Fe2Sb2PS (Pm)

This crystal was derived from Co2Sb2PS (Pm; itself made from CoSbS by substitution) by replacing Co by Fe.

How was it computed?
The geometry is from PBEsol (VASP, 450 eV cutoff) under symmetry constraints. Single-point runs followed with TPSS (VASP). Values from the machine-learned potential PET-OMat-S follow a separate relaxation.

Computing times, on virtual CPUs of a shared server
Method | k-points | One run
PBEsol (VASP) | 8×12×7 | 2.6 min on 8 CPUs
TPSS (VASP) | 8×12×7 | 9.5 min on 8 CPUs
PET-OMat-S | n/a | under 1 s on 1 CPU
One run is the wall time to compute the 6-atom cell from scratch, at fixed geometry with those k-points, plus any analysis of its bands, orbitals and charges, which differs between methods.

A machine-learned potential finds that this structure, once disturbed, distorts and gains at least 17 meV per atom. The density of states is a broadened average over interpolated bands, and can be 20% or more from the value at the Fermi level itself. The formation energy's elemental references include orthorhombic P and the S8 molecule. Bulk Fe2Sb2PS (Fe2Sb2PS) was computed with parallel spins. At its relaxed geometry under PBEsol, one antiparallel start ends within 15 meV per magnetic atom, so the true order is left open.

Where are the atoms?
The crystal is monoclinic (Pm). Its primitive cell in POSCAR format:
Fe2Sb2PS
1.0
5.1885 0 -0.0255
0 3.111 0
-0.0312 0 5.9593
P S Fe Sb
1 1 2 2
Direct
0.4483 0 0.6483
0.5508 0.5 0.1436
0.2929 0 0.9985
0.7045 0.5 0.4941
0.0688 0 0.3694
0.9346 0.5 0.8616

What does the calculation predict?
Property | PBEsol | PET-OMat-S | TPSS
Formation energy (eV/atom) | −0.352 | −0.235 | n/a
Spin moment per atom (μB) | 0.18 | n/a | 0.18
Volume per atom (Å³) | 16.03 | 16.86 | n/a
Bulk modulus (GPa) | n/a | 108 | n/a
Density of states within 0.4 eV of E_F (states/eV per atom) | 0.42 | n/a | 0.33

It has no band gap in PBEsol, and the states at the Fermi level are mainly Fe d.

What is known of its stability?
At 0 K, PET-OMat-S finds it unstable, with imaginary vibration in a supercell of 24 atoms (down to 130i cm⁻¹).